Relaxed structures from a DFT study of Pd on Mg's site in MgO (Fm-3m)

They can include metastable forms and reference structures, such as a clean host or a free molecule. Learned potentials proposed many of the starting structures, and made any amorphous part.

A periodic cell (Mg38O39Pd, charge -1, net moment 1 μB), relaxed in HSE06:
78
Lattice="-6.306 4.204 6.306 -6.306 -6.306 4.204 6.306 4.204 6.306" pbc="T T T"
O -2.099 -2.089 2.102
Mg -2.101 0.008 2.077
O 0.006 0.007 2.262
Pd -6.3 -6.3 4.21
Mg -4.19 -4.234 4.208
O -4.188 -2.092 4.206
Mg -2.1 -2.086 4.205
Mg -4.197 0.012 4.22
O -2.111 0.01 4.219
Mg 0.006 0.011 4.242
O -4.196 2.117 4.216
Mg -2.09 2.105 4.212
O 0.006 2.118 4.217
Mg 2.101 2.105 4.212
Mg -6.3 -4.22 6.297
O -4.196 -4.206 6.306
O -6.3 -2.094 6.307
Mg -4.197 -2.102 6.302
O -2.111 -2.099 6.304
Mg -6.3 -0.017 6.316
O -4.188 0.002 6.315
Mg -2.1 -0.003 6.317
O 0.006 0.004 6.308
O -6.3 1.978 6.313
Mg -4.19 2.144 6.314
O -2.065 2.081 6.317
Mg 0.006 2.087 6.318
O 2.077 2.081 6.317
O -8.37 -2.1 8.385
Mg -6.3 -2.101 8.392
O -4.23 -2.1 8.385
Mg -2.101 -2.097 8.445
Mg -8.395 0.005 8.41
O -6.3 0.002 8.421
Mg -4.206 0.005 8.41
O -2.099 0 8.42
Mg 0.006 -0.016 8.428
Mg -6.3 2.13 8.4
O -4.195 2.115 8.408
Mg -2.089 2.11 8.418
O 0.006 2.112 8.407
Mg 2.1 2.11 8.418
Mg -4.192 4.212 8.383
O -2.064 4.215 8.443
Mg 0.006 4.216 8.437
O 2.076 4.215 8.443
O -10.234 -2.096 10.516
Mg -8.318 -2.096 10.516
O -6.3 -2.096 10.516
Mg -4.282 -2.096 10.516
O -2.366 -2.096 10.516
O -8.371 0.034 10.511
Mg -6.3 0.028 10.51
O -4.229 0.034 10.511
Mg -2.104 -0.03 10.514
O 0.006 0.137 10.515
O -6.3 2.11 10.521
Mg -4.194 2.117 10.511
O -2.106 2.112 10.512
Mg 0.006 2.132 10.512
O -4.183 4.214 10.524
Mg -2.097 4.216 10.526
O 0.006 4.209 10.521
O -2.098 6.321 10.522
Mg 0.006 6.334 10.531
Mg -8.396 0.01 12.616
O -6.3 -0.003 12.611
Mg -4.205 0.009 12.616
O -2.098 -0.002 12.612
Mg -6.3 2.104 12.586
O -4.183 2.105 12.61
Mg -2.097 2.102 12.608
Mg -4.194 4.201 12.623
O -2.106 4.206 12.621
Mg -2.104 6.348 12.62
O -6.3 2.108 14.567
O -4.195 4.204 14.726
Mg -4.193 2.107 14.752

A periodic cell (Mg38O39Pd, charge -2), relaxed in HSE06:
78
Lattice="-6.306 4.204 6.306 -6.306 -6.306 4.204 6.306 4.204 6.306" pbc="T T T"
O -2.105 -2.102 2.102
Mg -2.057 0.001 2.062
O -0.024 -0.041 2.403
Mg -4.232 -4.239 4.202
O -4.179 -2.073 4.201
Mg -2.101 -2.086 4.197
Mg -4.189 0.019 4.217
O -2.123 0.012 4.244
O -4.197 2.107 4.207
Mg -2.091 2.104 4.217
O 0.007 2.126 4.229
Mg 2.101 2.102 4.214
Pd -6.183 -6.095 4.342
Mg 0.001 0.008 4.295
Mg -6.305 -4.24 6.269
O -4.202 -4.207 6.305
O -6.3 -2.083 6.317
Mg -4.197 -2.107 6.299
O -2.122 -2.108 6.289
Mg -6.304 -0.038 6.323
O -4.188 -0.011 6.32
Mg -2.107 -0.007 6.326
O 0.006 0.005 6.317
O -6.313 1.898 6.304
Mg -4.234 2.144 6.312
O -2.058 2.072 6.319
Mg 0.009 2.089 6.325
O 2.081 2.078 6.317
O -3.901 4.161 6.28
Mg -2.009 4.202 6.307
Mg 2.045 4.205 6.308
O 3.966 4.183 6.293
O -8.365 -2.105 8.38
Mg -6.297 -2.109 8.39
O -4.225 -2.106 8.385
Mg -8.401 -0.005 8.412
O -6.3 -0.012 8.431
Mg -4.203 -0.003 8.411
O -2.104 -0.002 8.415
Mg -6.305 2.148 8.373
O -4.199 2.106 8.408
Mg -2.091 2.114 8.415
O 0.006 2.15 8.381
Mg 2.1 2.112 8.414
Mg -4.238 4.205 8.37
O -2.074 4.218 8.434
Mg 0.008 4.227 8.426
O 2.091 4.217 8.432
Mg -2.059 -2.108 8.454
Mg 0 -0.045 8.454
O -6.294 -2.094 10.509
O -8.382 0.026 10.507
Mg -6.298 0.021 10.502
O -4.214 0.024 10.507
Mg -2.06 -0.038 10.507
O -0.029 0.318 10.472
O -6.301 2.083 10.54
Mg -4.197 2.117 10.505
O -2.129 2.145 10.507
Mg 0 2.201 10.498
O -4.184 4.216 10.54
Mg -2.11 4.225 10.522
O 0.005 4.215 10.505
O -2.107 6.309 10.512
Mg 0.001 6.353 10.562
Mg -8.401 0.003 12.609
O -6.301 -0.023 12.589
Mg -4.201 0.004 12.611
O -2.096 -0.004 12.612
Mg -6.303 2.084 12.567
O -4.181 2.097 12.602
Mg -2.1 2.096 12.604
Mg -4.191 4.197 12.632
O -2.116 4.19 12.625
Mg -2.06 6.351 12.618
O -6.316 2.076 14.49
O -4.2 4.201 14.725
Mg -4.237 2.096 14.761

A periodic cell (Mg38O39Pd, charge -4), relaxed in HSE06:
78
Lattice="-6.306 4.204 6.306 -6.306 -6.306 4.204 6.306 4.204 6.306" pbc="T T T"
Mg -2.065 0.004 2.04
O -2.119 -2.114 2.105
O 0.069 -0.011 2.425
Mg -4.247 -4.262 4.19
O -4.169 -2.056 4.191
Mg -2.11 -2.089 4.187
Mg -4.198 0.017 4.209
O -2.121 0.009 4.226
O -4.194 2.097 4.196
Mg -2.1 2.097 4.201
O -0.012 2.128 4.237
Mg 2.089 2.099 4.21
Mg 0.003 0.012 4.302
Mg -6.308 -4.276 6.223
O -4.193 -4.206 6.3
O -6.317 -2.099 6.305
Mg -4.201 -2.123 6.288
O -2.118 -2.117 6.284
Mg -6.303 -0.085 6.317
O -4.176 -0.044 6.308
Mg -2.115 -0.019 6.318
O -0.01 0.003 6.309
O -6.247 1.808 6.287
Mg -4.244 2.148 6.304
O -2.081 2.071 6.306
Mg -0.016 2.074 6.322
O 2.041 2.058 6.312
Pd 6.04 4.259 6.401
Mg -6.307 2.174 8.334
Mg -4.248 4.206 8.345
O -8.386 -2.107 8.373
Mg -6.322 -2.124 8.372
O -4.268 -2.114 8.359
Mg -8.407 -0.004 8.4
O -6.317 -0.032 8.427
Mg -4.216 -0.015 8.402
O -2.115 0.002 8.396
O -4.195 2.096 8.401
Mg -2.102 2.102 8.406
O -0.012 2.146 8.37
Mg 2.087 2.109 8.404
O -2.086 4.208 8.426
Mg -0.015 4.223 8.425
O 2.051 4.213 8.437
Mg -2.054 -2.112 8.466
Mg 0.001 -0.078 8.468
O -10.256 -2.116 10.485
Mg -8.347 -2.105 10.502
O -6.34 -2.1 10.502
Mg -4.359 -2.107 10.501
O -2.508 -2.123 10.473
Mg -2.06 -0.063 10.498
O -8.39 0.022 10.501
Mg -6.321 0.026 10.485
O -4.258 0.035 10.495
O 0.067 0.318 10.47
O -6.315 2.084 10.52
Mg -4.202 2.114 10.487
O -2.121 2.126 10.492
Mg 0.004 2.197 10.483
Mg -2.116 4.218 10.52
O -0.01 4.201 10.489
O -2.111 6.298 10.501
O -4.171 4.211 10.555
Mg 0.003 6.362 10.573
Mg -6.304 2.078 12.534
Mg -8.409 0 12.605
O -6.317 -0.032 12.573
Mg -4.217 -0.001 12.595
O -2.124 0.009 12.617
O -4.178 2.094 12.569
Mg -2.113 2.087 12.589
Mg -4.196 4.191 12.627
O -2.116 4.181 12.619
Mg -2.053 6.368 12.614
O -6.249 2.077 14.434
O -4.194 4.199 14.706
Mg -4.241 2.091 14.755

A periodic cell (Mg38O39Pd, charge -3, net moment 1 μB), relaxed in HSE06:
78
Lattice="-6.306 4.204 6.306 -6.306 -6.306 4.204 6.306 4.204 6.306" pbc="T T T"
O -2.11 -2.105 2.097
Mg -2.071 0.002 2.052
O 0.064 -0.007 2.391
Mg -4.241 -4.252 4.192
O -4.174 -2.064 4.19
Mg -2.11 -2.091 4.188
Mg -4.199 0.013 4.209
O -2.119 0.008 4.219
O -4.197 2.099 4.197
Mg -2.101 2.097 4.202
O -0.011 2.125 4.229
Mg 2.089 2.099 4.21
Mg 0.004 0.012 4.285
Mg -6.305 -4.266 6.236
O -4.198 -4.207 6.3
O -6.315 -2.099 6.307
Mg -4.202 -2.119 6.29
O -2.118 -2.115 6.286
Mg -6.303 -0.074 6.315
O -4.178 -0.037 6.309
Mg -2.114 -0.016 6.315
O -0.009 0.003 6.304
O -6.254 1.832 6.293
Mg -4.242 2.144 6.304
O -2.087 2.075 6.307
Mg -0.014 2.078 6.318
O 2.052 2.064 6.311
Pd 6.023 4.244 6.375
Mg -6.304 2.162 8.344
O -8.392 -2.109 8.378
Mg -6.32 -2.12 8.377
O -4.257 -2.113 8.365
Mg -8.408 -0.004 8.4
O -6.316 -0.027 8.426
Mg -4.216 -0.014 8.402
O -2.109 -0.003 8.403
O -4.197 2.097 8.401
Mg -2.101 2.102 8.406
O -0.01 2.136 8.374
Mg 2.09 2.109 8.403
Mg -4.241 4.205 8.357
O -2.09 4.208 8.425
Mg -0.014 4.219 8.423
O 2.059 4.212 8.433
Mg -2.064 -2.111 8.452
Mg 0.002 -0.066 8.46
O -10.291 -2.11 10.495
Mg -8.362 -2.105 10.503
O -6.336 -2.102 10.504
Mg -4.34 -2.106 10.502
O -2.477 -2.119 10.479
O -8.394 0.021 10.499
Mg -6.319 0.022 10.489
O -4.249 0.03 10.496
Mg -2.068 -0.049 10.499
O 0.061 0.285 10.482
O -6.315 2.087 10.517
Mg -4.203 2.112 10.491
O -2.121 2.119 10.494
Mg 0.003 2.182 10.487
O -4.173 4.21 10.546
Mg -2.112 4.215 10.519
O -0.008 4.199 10.493
O -2.108 6.304 10.505
Mg 0.003 6.357 10.565
Mg -6.303 2.081 12.541
Mg -8.409 0 12.605
O -6.316 -0.029 12.58
Mg -4.216 -0.002 12.597
O -2.113 -0.001 12.608
O -4.178 2.092 12.575
Mg -2.111 2.089 12.592
Mg -4.199 4.192 12.623
O -2.117 4.185 12.618
Mg -2.063 6.353 12.611
O -6.257 2.085 14.453
O -4.197 4.201 14.708
Mg -4.241 2.093 14.752

A periodic cell (Mg38O39Pd, charge +2), relaxed in DD-RSH-CAM:
78
Lattice="-6.306 4.204 6.306 -6.306 -6.306 4.204 6.306 4.204 6.306" pbc="T T T"
Pd 0.002 0.001 0.004
O 0.002 0.005 1.992
O -2.092 -2.09 2.095
Mg -2.133 0.005 2.132
Mg -4.169 -4.171 4.204
O -4.219 -2.103 4.203
Mg -2.107 -2.098 4.199
Mg -4.199 0.009 4.208
O -2.086 0 4.199
O -4.208 2.113 4.214
Mg -2.1 2.103 4.205
O 0.003 2.088 4.198
Mg 2.106 2.105 4.205
Mg 0.001 0.01 4.27
Mg -6.305 -4.173 6.334
O -4.211 -4.212 6.298
O -6.305 -2.115 6.289
Mg -4.199 -2.108 6.301
O -2.086 -2.1 6.311
Mg -6.304 -0.062 6.314
O -4.217 0.004 6.306
Mg -2.104 -0.001 6.311
O 0.002 -0.015 6.322
Mg -4.169 2.072 6.308
O -2.104 2.116 6.309
Mg 0.002 2.101 6.308
O 2.107 2.115 6.308
O -6.304 2.217 6.309
O -8.41 -2.103 8.42
Mg -6.304 -2.103 8.406
O -4.199 -2.101 8.418
Mg -2.133 -2.103 8.378
Mg -8.408 0.001 8.408
O -6.305 0.006 8.39
Mg -4.202 0.002 8.409
O -2.094 -0.009 8.415
Mg 0.001 0.03 8.379
Mg -6.303 2.075 8.437
O -4.209 2.113 8.399
Mg -2.101 2.104 8.409
O 0.002 2.099 8.424
Mg 2.105 2.104 8.407
Mg -4.169 4.207 8.439
O -2.104 4.208 8.396
Mg 0.002 4.209 8.411
O 2.107 4.207 8.396
O -10.618 -2.1 10.51
Mg -8.338 -2.101 10.51
O -6.302 -2.1 10.511
Mg -4.267 -2.101 10.509
O -1.988 -2.1 10.509
O 0.002 -0.112 10.506
O -8.41 -0.011 10.508
Mg -6.304 0.004 10.506
O -4.199 -0.01 10.509
Mg -2.133 0.032 10.508
O -6.306 2.121 10.496
Mg -4.199 2.108 10.503
O -2.087 2.099 10.511
Mg 0 2.168 10.502
O -4.218 4.207 10.507
Mg -2.105 4.21 10.514
O 0.001 4.221 10.527
O -2.091 6.314 10.52
Mg 0.003 6.279 10.481
Mg -8.408 0.002 12.612
O -6.306 0.018 12.616
Mg -4.203 0 12.613
O -2.094 -0.004 12.603
Mg -6.305 2.096 12.55
O -4.218 2.102 12.614
Mg -2.106 2.1 12.608
Mg -4.198 4.201 12.619
O -2.085 4.212 12.612
Mg -2.133 6.279 12.614
Mg -4.17 2.103 14.682
O -4.211 4.196 14.723
O -6.305 2.101 14.828

A periodic cell (Mg38O39Pd, charge +1, net moment 1 μB), relaxed in DD-RSH-CAM:
78
Lattice="-6.306 4.204 6.306 -6.306 -6.306 4.204 6.306 4.204 6.306" pbc="T T T"
O -0.002 -0.005 2.02
O -2.104 -2.097 2.084
Mg -2.151 -0.003 2.092
Mg -4.16 -4.208 4.195
O -4.213 -2.115 4.198
Mg -2.105 -2.101 4.191
Mg -4.206 0 4.2
O -2.097 -0.006 4.186
Mg -0.002 -0.004 4.233
O -4.207 2.107 4.204
Mg -2.097 2.094 4.193
O -0.003 2.079 4.185
Mg 2.092 2.094 4.193
Mg -6.309 -4.194 6.314
O -4.207 -4.216 6.288
O -6.308 -2.123 6.28
Mg -4.206 -2.109 6.292
O -2.097 -2.103 6.307
Mg -6.309 -0.04 6.297
O -4.213 0.005 6.294
Mg -2.105 -0.008 6.301
O -0.003 -0.022 6.315
Mg -4.16 2.099 6.297
O -2.083 2.087 6.3
Mg -0.002 2.092 6.3
O 2.08 2.087 6.3
O -6.308 2.166 6.295
O -8.39 -2.108 8.388
Mg -6.308 -2.108 8.392
O -4.226 -2.108 8.387
Mg -2.151 -2.106 8.4
Mg -8.403 -0.002 8.395
O -6.308 0.007 8.379
Mg -4.213 -0.002 8.395
O -2.103 -0.013 8.408
Mg -0.002 0.014 8.386
Mg -6.309 2.08 8.412
O -4.208 2.107 8.39
Mg -2.098 2.097 8.403
O -0.003 2.088 8.419
Mg 2.092 2.097 8.403
Mg -4.16 4.201 8.398
O -2.084 4.203 8.411
Mg -0.002 4.203 8.406
O 2.08 4.203 8.411
O -10.405 -2.106 10.501
Mg -8.362 -2.106 10.501
O -6.309 -2.106 10.501
Mg -4.256 -2.106 10.501
O -2.213 -2.106 10.501
O -0.002 -0.071 10.503
O -8.39 0.008 10.499
Mg -6.308 0.003 10.498
O -4.227 0.008 10.499
Mg -2.15 -0.004 10.501
O -6.308 2.116 10.484
Mg -4.206 2.103 10.497
O -2.098 2.089 10.504
Mg -0.002 2.135 10.501
O -4.214 4.198 10.491
Mg -2.105 4.204 10.506
O -0.003 4.217 10.519
O -2.104 6.311 10.51
Mg -0.003 6.288 10.484
Mg -8.403 0.001 12.605
O -6.309 0.016 12.614
Mg -4.214 0.001 12.605
O -2.104 -0.012 12.594
Mg -6.308 2.098 12.565
O -4.214 2.101 12.613
Mg -2.105 2.095 12.598
Mg -4.206 4.196 12.607
O -2.098 4.21 12.6
Mg -2.15 6.303 12.604
Mg -4.16 2.098 14.706
O -4.207 4.192 14.714
O -6.308 2.1 14.778
Pd -6.309 2.098 16.807

A periodic cell (Mg38O39Pd, net moment 2 μB), relaxed in DD-RSH-CAM:
78
Lattice="-6.306 4.204 6.306 -6.306 -6.306 4.204 6.306 4.204 6.306" pbc="T T T"
O -2.099 -2.099 2.094
Mg -2.112 0 2.107
O 0.001 -0.001 2.189
Mg -4.192 -4.197 4.197
O -4.196 -2.098 4.196
Mg -2.102 -2.1 4.2
Mg -4.203 -0.002 4.204
O -2.108 0.002 4.206
Mg 0.001 0.003 4.224
O -4.205 2.104 4.204
Mg -2.097 2.1 4.203
O 0.001 2.108 4.206
Mg 2.1 2.1 4.203
Mg -6.305 -4.198 6.31
O -4.205 -4.209 6.297
O -6.305 -2.101 6.304
Mg -4.202 -2.104 6.297
O -2.108 -2.107 6.295
Mg -6.305 -0.027 6.306
O -4.196 -0.008 6.305
Mg -2.102 -0.006 6.301
O 0.001 0.001 6.298
O -6.305 2.009 6.302
Mg -4.192 2.091 6.304
O -2.093 2.093 6.305
Mg 0.001 2.098 6.302
O 2.095 2.093 6.305
O -8.399 -2.108 8.396
Mg -6.305 -2.105 8.402
O -4.211 -2.108 8.396
Mg -2.112 -2.106 8.394
Mg -8.403 -0.006 8.403
O -6.305 -0.008 8.411
Mg -4.207 -0.006 8.403
O -2.099 -0.007 8.407
Mg 0.001 0.006 8.395
Mg -6.305 2.092 8.413
O -4.205 2.105 8.4
Mg -2.097 2.104 8.404
O 0.001 2.106 8.396
Mg 2.099 2.104 8.404
Mg -4.192 4.204 8.413
O -2.093 4.206 8.411
Mg 0.001 4.203 8.405
O 2.096 4.206 8.411
O -10.417 -2.104 10.506
Mg -8.381 -2.104 10.506
O -6.305 -2.104 10.506
Mg -4.229 -2.104 10.506
O -2.193 -2.104 10.506
O -8.399 0.006 10.502
Mg -6.305 0 10.505
O -4.211 0.006 10.502
Mg -2.112 0.007 10.503
O 0.001 0.089 10.505
O -6.305 2.097 10.509
Mg -4.202 2.104 10.506
O -2.108 2.106 10.502
Mg 0.001 2.125 10.501
O -4.196 4.206 10.512
Mg -2.101 4.202 10.51
O 0.001 4.199 10.503
O -2.099 6.308 10.51
Mg 0.001 6.296 10.497
Mg -8.403 -0.002 12.604
O -6.305 -0.01 12.602
Mg -4.207 -0.002 12.604
O -2.099 -0.005 12.603
Mg -6.305 2.095 12.583
O -4.196 2.097 12.601
Mg -2.101 2.1 12.603
Mg -4.202 4.198 12.607
O -2.108 4.196 12.611
Mg -2.112 6.295 12.61
O -6.305 2.099 14.618
Mg -4.192 2.098 14.7
O -4.205 4.197 14.713
Pd -6.305 2.1 16.812

A periodic cell (Mg38O39Pd, charge -1, net moment 1 μB), relaxed in DD-RSH-CAM:
78
Lattice="-6.306 4.204 6.306 -6.306 -6.306 4.204 6.306 4.204 6.306" pbc="T T T"
O -2.1 -2.088 2.102
Mg -2.106 0.009 2.08
O 0.006 0.007 2.261
Pd -6.3 -6.3 4.21
Mg -4.187 -4.23 4.207
O -4.186 -2.09 4.206
Mg -2.1 -2.086 4.206
Mg -4.198 0.011 4.22
O -2.113 0.01 4.219
Mg 0.006 0.011 4.237
O -4.195 2.117 4.217
Mg -2.088 2.104 4.213
O 0.006 2.118 4.217
Mg 2.1 2.104 4.213
Mg -6.3 -4.217 6.297
O -4.195 -4.206 6.305
O -6.3 -2.091 6.309
Mg -4.198 -2.101 6.302
O -2.113 -2.1 6.303
Mg -6.3 -0.014 6.316
O -4.186 0.001 6.316
Mg -2.1 -0.003 6.316
O 0.006 0.005 6.304
O -6.3 1.972 6.313
Mg -4.187 2.141 6.315
O -2.063 2.079 6.318
Mg 0.006 2.086 6.317
O 2.075 2.079 6.318
O -8.368 -2.101 8.384
Mg -6.3 -2.101 8.391
O -4.232 -2.101 8.384
Mg -2.106 -2.098 8.442
Mg -8.393 0.004 8.409
O -6.3 0.002 8.422
Mg -4.208 0.004 8.409
O -2.1 -0.002 8.42
Mg 0.006 -0.014 8.427
Mg -6.3 2.128 8.401
O -4.194 2.116 8.408
Mg -2.087 2.111 8.419
O 0.006 2.113 8.406
Mg 2.098 2.111 8.419
Mg -4.188 4.213 8.386
O -2.061 4.216 8.444
Mg 0.006 4.216 8.437
O 2.074 4.216 8.444
O -10.234 -2.096 10.516
Mg -8.322 -2.096 10.516
O -6.3 -2.096 10.516
Mg -4.278 -2.096 10.516
O -2.366 -2.096 10.516
O -8.369 0.035 10.51
Mg -6.3 0.028 10.511
O -4.231 0.035 10.51
Mg -2.107 -0.026 10.513
O 0.006 0.142 10.515
O -6.3 2.109 10.524
Mg -4.194 2.118 10.512
O -2.108 2.114 10.512
Mg 0.006 2.129 10.512
O -4.181 4.214 10.525
Mg -2.096 4.215 10.526
O 0.006 4.206 10.52
O -2.099 6.321 10.523
Mg 0.006 6.332 10.531
Mg -8.394 0.01 12.615
O -6.3 -0.004 12.611
Mg -4.206 0.01 12.615
O -2.099 -0.003 12.611
Mg -6.3 2.104 12.592
O -4.181 2.104 12.609
Mg -2.096 2.103 12.608
Mg -4.194 4.201 12.621
O -2.108 4.205 12.622
Mg -2.107 6.345 12.621
O -6.3 2.108 14.567
Mg -4.188 2.106 14.748
O -4.194 4.202 14.726

A periodic cell (Mg38O39Pd, charge -2), relaxed in DD-RSH-CAM:
78
Lattice="-6.306 4.204 6.306 -6.306 -6.306 4.204 6.306 4.204 6.306" pbc="T T T"
O -2.102 -2.096 2.104
Mg -2.059 0.004 2.064
O -0.022 -0.038 2.405
Mg -4.234 -4.237 4.2
O -4.174 -2.07 4.199
Mg -2.101 -2.087 4.204
Mg -4.188 0.017 4.219
O -2.125 0.012 4.244
O -4.195 2.108 4.209
Mg -2.086 2.103 4.22
O 0.007 2.13 4.23
Mg 2.097 2.102 4.217
Pd -6.201 -6.127 4.321
Mg 0.002 0.01 4.291
Mg -6.305 -4.24 6.267
O -4.207 -4.209 6.299
O -6.299 -2.08 6.32
Mg -4.197 -2.102 6.298
O -2.125 -2.111 6.291
Mg -6.303 -0.04 6.326
O -4.182 -0.01 6.322
Mg -2.106 -0.007 6.323
O 0.007 0.007 6.313
O -6.314 1.881 6.304
Mg -4.234 2.145 6.313
O -2.058 2.071 6.321
Mg 0.007 2.089 6.325
O 2.076 2.077 6.321
O -3.899 4.165 6.282
Mg -2.013 4.203 6.307
Mg 2.048 4.205 6.309
O 3.96 4.184 6.295
O -8.366 -2.107 8.378
Mg -6.3 -2.106 8.39
O -4.23 -2.107 8.384
Mg -8.396 -0.005 8.412
O -6.299 -0.011 8.437
Mg -4.204 -0.002 8.411
O -2.1 -0.002 8.416
Mg -6.304 2.149 8.372
O -4.199 2.114 8.408
Mg -2.087 2.119 8.414
O 0.008 2.149 8.379
Mg 2.099 2.117 8.415
Mg -4.238 4.208 8.37
O -2.074 4.221 8.437
Mg 0.007 4.224 8.426
O 2.087 4.22 8.436
Mg -2.063 -2.109 8.455
Mg 0.002 -0.044 8.454
O -6.295 -2.092 10.509
O -8.382 0.028 10.504
Mg -6.299 0.023 10.505
O -4.218 0.028 10.504
Mg -2.062 -0.036 10.505
O -0.028 0.321 10.474
O -6.3 2.083 10.541
Mg -4.195 2.118 10.509
O -2.131 2.145 10.505
Mg 0.002 2.197 10.498
O -4.181 4.219 10.541
Mg -2.11 4.22 10.523
O 0.005 4.209 10.505
O -2.106 6.309 10.514
Mg 0.003 6.351 10.563
Mg -8.399 0.003 12.606
O -6.299 -0.026 12.591
Mg -4.201 0.003 12.608
O -2.091 -0.003 12.608
Mg -6.302 2.082 12.566
O -4.175 2.093 12.601
Mg -2.099 2.102 12.605
Mg -4.191 4.196 12.629
O -2.119 4.19 12.628
Mg -2.063 6.351 12.62
O -6.316 2.076 14.48
O -4.2 4.199 14.728
Mg -4.236 2.095 14.761

A periodic cell (Mg38O39Pd, charge -3, net moment 1 μB), relaxed in DD-RSH-CAM:
78
Lattice="-6.306 4.204 6.306 -6.306 -6.306 4.204 6.306 4.204 6.306" pbc="T T T"
Mg -2.075 0.003 2.05
O -2.108 -2.102 2.096
O 0.063 -0.006 2.394
Mg -4.24 -4.251 4.19
O -4.172 -2.062 4.189
Mg -2.111 -2.09 4.189
Mg -4.199 0.011 4.209
O -2.122 0.009 4.22
O -4.197 2.098 4.198
Mg -2.1 2.096 4.203
O -0.012 2.127 4.232
Mg 2.086 2.099 4.212
Mg 0.003 0.012 4.281
Mg -6.303 -4.263 6.237
O -4.198 -4.206 6.299
O -6.316 -2.092 6.308
Mg -4.202 -2.116 6.29
O -2.121 -2.116 6.285
Mg -6.304 -0.069 6.316
O -4.176 -0.038 6.31
Mg -2.114 -0.017 6.314
O -0.01 0.005 6.298
O -6.257 1.83 6.295
Mg -4.241 2.144 6.305
O -2.083 2.074 6.309
Mg -0.014 2.077 6.319
O 2.046 2.061 6.313
Pd 6.052 4.242 6.372
Mg -6.302 2.162 8.348
O -8.388 -2.111 8.376
Mg -6.32 -2.12 8.376
O -4.263 -2.115 8.362
Mg -8.407 -0.005 8.399
O -6.318 -0.029 8.428
Mg -4.219 -0.015 8.402
O -2.108 -0.006 8.404
O -4.197 2.098 8.402
Mg -2.101 2.104 8.406
O -0.011 2.139 8.372
Mg 2.087 2.111 8.403
Mg -4.24 4.207 8.357
O -2.087 4.211 8.427
Mg -0.014 4.219 8.425
O 2.054 4.213 8.435
Mg -2.069 -2.113 8.453
Mg 0.004 -0.064 8.457
O -10.277 -2.11 10.495
Mg -8.359 -2.104 10.503
O -6.333 -2.101 10.504
Mg -4.337 -2.106 10.501
O -2.48 -2.12 10.478
Mg -2.072 -0.051 10.496
O -8.391 0.023 10.497
Mg -6.319 0.023 10.489
O -4.254 0.033 10.494
O 0.059 0.288 10.481
O -6.315 2.086 10.524
Mg -4.203 2.111 10.494
O -2.124 2.12 10.494
Mg 0.002 2.177 10.486
O -4.171 4.211 10.549
Mg -2.114 4.214 10.519
O -0.009 4.192 10.492
O -2.107 6.304 10.507
Mg 0.004 6.354 10.565
Mg -6.304 2.081 12.546
Mg -8.408 0.001 12.603
O -6.317 -0.031 12.578
Mg -4.218 -0.002 12.595
O -2.111 -0.003 12.604
O -4.177 2.091 12.574
Mg -2.112 2.089 12.592
Mg -4.199 4.192 12.621
O -2.12 4.184 12.618
Mg -2.068 6.354 12.611
O -6.26 2.084 14.449
O -4.197 4.2 14.707
Mg -4.24 2.092 14.753

A periodic cell (Mg38O39Pd, charge -4), relaxed in DD-RSH-CAM:
78
Lattice="-6.306 4.204 6.306 -6.306 -6.306 4.204 6.306 4.204 6.306" pbc="T T T"
Mg -2.067 0.005 2.038
O -2.118 -2.112 2.104
O 0.07 -0.01 2.428
Mg -4.246 -4.26 4.188
O -4.167 -2.053 4.19
Mg -2.111 -2.088 4.188
Mg -4.197 0.014 4.209
O -2.124 0.01 4.228
O -4.194 2.096 4.198
Mg -2.099 2.096 4.202
O -0.013 2.13 4.241
Mg 2.085 2.098 4.212
Mg 0.002 0.013 4.299
Mg -6.306 -4.274 6.224
O -4.193 -4.205 6.299
O -6.318 -2.092 6.307
Mg -4.201 -2.12 6.288
O -2.122 -2.118 6.282
Mg -6.304 -0.081 6.317
O -4.174 -0.045 6.309
Mg -2.116 -0.019 6.316
O -0.01 0.004 6.303
O -6.248 1.805 6.289
Mg -4.243 2.148 6.306
O -2.078 2.07 6.308
Mg -0.016 2.073 6.323
O 2.035 2.055 6.314
Pd 6.062 4.256 6.394
Mg -6.305 2.174 8.338
Mg -4.246 4.208 8.348
O -8.382 -2.109 8.373
Mg -6.323 -2.124 8.371
O -4.274 -2.116 8.356
Mg -8.406 -0.006 8.399
O -6.318 -0.035 8.429
Mg -4.219 -0.017 8.401
O -2.115 0 8.396
O -4.195 2.097 8.402
Mg -2.101 2.104 8.407
Mg 2.085 2.112 8.404
O -0.013 2.15 8.368
O -2.082 4.211 8.427
Mg -0.015 4.223 8.426
O 2.046 4.215 8.438
Mg -2.059 -2.115 8.466
Mg 0.002 -0.077 8.466
O -10.247 -2.115 10.486
Mg -8.347 -2.105 10.502
O -6.338 -2.1 10.503
Mg -4.357 -2.107 10.5
O -2.511 -2.125 10.471
Mg -2.064 -0.064 10.495
O -8.386 0.024 10.499
Mg -6.321 0.027 10.485
O -4.264 0.037 10.493
O 0.068 0.321 10.469
O -6.315 2.082 10.527
Mg -4.202 2.114 10.491
O -2.124 2.128 10.492
Mg 0.003 2.194 10.483
Mg -2.117 4.216 10.521
O -0.011 4.195 10.488
O -2.111 6.298 10.502
O -4.168 4.211 10.559
Mg 0.004 6.359 10.573
Mg -6.305 2.077 12.537
Mg -8.408 0.001 12.603
O -6.318 -0.034 12.571
Mg -4.219 -0.001 12.594
O -2.123 0.009 12.614
O -4.176 2.092 12.568
Mg -2.114 2.088 12.589
Mg -4.196 4.191 12.625
O -2.119 4.179 12.62
Mg -2.058 6.368 12.614
O -6.251 2.076 14.43
O -4.194 4.199 14.705
Mg -4.24 2.089 14.755
